Crystal record: BeMg2ZnS4 (P-42m)

BeMg2ZnS4 was derived from BeZn3S4 (P-43m) by replacing 66.7% of the Zn by Mg in an ordered pattern.

Our DFT code relaxed the cell in r2SCAN, with our DFT code's soft PAW datasets, plane waves to 500 eV, Gaussian smearing of 0.02 eV. That geometry also served for the hybrid HSE06 (our DFT code) and the hybrid M06-SX (VASP). A copy was also relaxed with PBEsol (VASP).

Computing times, on virtual CPUs of a shared AMD EPYC server
Method | k-points | One run
r2SCAN (our DFT code) | 5×5×5 | 49 s on 1 CPU
PBEsol (VASP) | 5×5×5 | not given
M06-SX (VASP) | 3×3×3 | not given
HSE06 (our DFT code) | 3×3×3 | 40 s on 1 CPU
HSE06+BSE (VASP) | 7×7×7 | not given
One run is the wall time to compute the 8-atom cell from scratch, at fixed geometry with those k-points, plus any analysis of its bands, orbitals and charges, which differs between methods. The time of a method with +BSE in its name includes its semilocal bands and screening, but not the run whose gap it borrows.

The formation energy's elemental references include the S8 molecule. M06-SX is a screened hybrid meta-GGA of the Minnesota family, meant for both molecules and solids.

The crystal is tetragonal (P-42m). Its primitive cell in extended XYZ format, in Å:
8
Lattice="0 3.7899 -3.7899 0 3.8672 3.8672 5.3597 0 0" pbc="T T T"
Be 0 0 0
S 1.259 1.756 -0.024
S 4.101 3.891 2.111
S 1.259 5.901 0.102
S 4.101 3.766 -2.034
Mg 2.68 1.934 1.934
Mg 0 3.829 0.039
Zn 2.68 1.895 -1.895

Mg has 4 S at 2.43 Å; Be has 4 S at 2.16 Å; Zn has 4 S at 2.35 Å.

Property | Method and value
Band gap (eV) | r2SCAN gives 3.75, HSE06 gives 4.31, PBEsol gives 3.08, M06-SX gives 4.49
Formation energy (eV/atom) | r2SCAN gives −1.341, PBEsol gives −1.138
Volume per atom (Å³) | r2SCAN gives 19.64, PBEsol gives 19.38
Mean static permittivity | r2SCAN gives 7.4, PBEsol gives 7.7
Bulk modulus (GPa) | PBEsol gives 71
Harmonic-mean electron mass (m_e) | r2SCAN gives 0.278, PBEsol gives 0.254
Harmonic-mean hole mass (m_e) | r2SCAN gives 0.65

In r2SCAN the gap is direct; the valence edge is mainly S p; the conduction edge is mainly Zn s and S s. Excitons were added by the Bethe-Salpeter equation (HSE06+BSE, in VASP), on PBEsol bands moved rigidly to the gap of HSE06. The equation's k-mesh and limited bands can put its refractive index 5% off, or 10% near the absorption edge. HSE06's gap is often 1 to 3 eV too narrow in a wide-gap crystal, and about 1 eV in a thin film, which puts the excitons too low by as much, and an index up to 15% too high. In HSE06+BSE, the mean refractive index at 589 nm is 2.36.

At 0 K, r2SCAN finds no imaginary vibration at the zone centre. Its r2SCAN energy of mixing from BeZn3S4 and BeMg3S4 in the P-43m structure is +8 meV/atom.